Relaxed structures: SnGe2O6

In SnGe2O6, every Sn atom was replaced by Zr or Hf. Each began in the structure of SnGe2O6, and the atoms and the lattice relaxed within its symmetry.

ZrGe2O6 (C222), unstable to distortion according to a learned potential, relaxed in r2SCAN (VASP):
{"group": "C222", "cell": {"a": 5.448, "b": 10.242, "c": 6.249}, "sites": [["Ge", "4k", 0.25, 0.25, 0.3428], ["O", "4h", 0, 0.2056, 0.5], ["O", "8l", 0.193, 0.3854, 0.1836], ["Zr", "2b", 0, 0.5, 0]]}
